Crystal record: CsNaPdH2 (R3m)

This crystal was modelled from CsRbPdH2 (R3m) by replacing Rb by Na.

How was it computed?
Structure relaxed by HSE06 in the program VASP. Relaxed separately: r2SCAN (VASP) and the machine-learned potential PET-OMat-S.

Computing times, on virtual CPUs of a shared Intel Xeon server
Method | k-points | One run
HSE06 (VASP) | 4×4×4 | not given
r2SCAN (VASP) | 6×6×6 | not given
rSCAN (GPAW) | 6×6×6 | 3.5 min on 2 CPUs
HSEsol (VASP) | 3×3×3 | not given
PET-OMat-S | n/a | under 1 s on 1 CPU
One run is the wall time to compute the 5-atom cell from scratch, at fixed geometry with those k-points, plus any analysis of its bands, orbitals and charges, which differs between methods. Semilocal runs correct the energies, forces and stresses of HSE06 (VASP) for a coarse k-mesh, and a single run's time leaves them out.

A machine-learned potential finds that this structure, once disturbed, distorts and gains at least 58 meV per atom.

Where are the atoms?
The crystal is trigonal (R3m). Its primitive cell in JSON:
{"lattice_angstrom": [[-5.2028, 0.0, 0.0], [2.6014, -4.5057, 0.0], [2.6014, 1.5019, 5.6749]], "species": ["H", "H", "Na", "Pd", "Cs"], "fractional": [[0.7182, 0.3591, 0.0773], [0.3216, 0.1608, 0.4824], [0.9891, 0.4945, 0.4836], [0.5122, 0.2561, 0.7683], [0.9891, 0.9945, 0.9836]]}

What does the calculation predict?
Property | Method and value
Band gap (eV) | HSE06 gives 2.36, r2SCAN gives 1.96
Formation energy (eV/atom) | HSE06 gives −0.226, r2SCAN gives −0.188, PET-OMat-S gives −0.171
Volume per atom (Å³) | HSE06 gives 26.61, r2SCAN gives 26.17, PET-OMat-S gives 26.80
Harmonic-mean electron mass (m_e) | r2SCAN gives 0.788
Harmonic-mean hole mass (m_e) | r2SCAN gives 2.30
Highest TO phonon at Γ (cm⁻¹) | PET-OMat-S gives 1821

In HSE06 the gap is indirect. N12 in the program VASP disagrees on the formation energy, giving −0.011 eV/atom.

What is known of its stability?
At 0 K, PBEsol in the program Quantum ESPRESSO finds it unstable against strain, though PBEsol in the program VASP finds no imaginary vibration at the zone centre.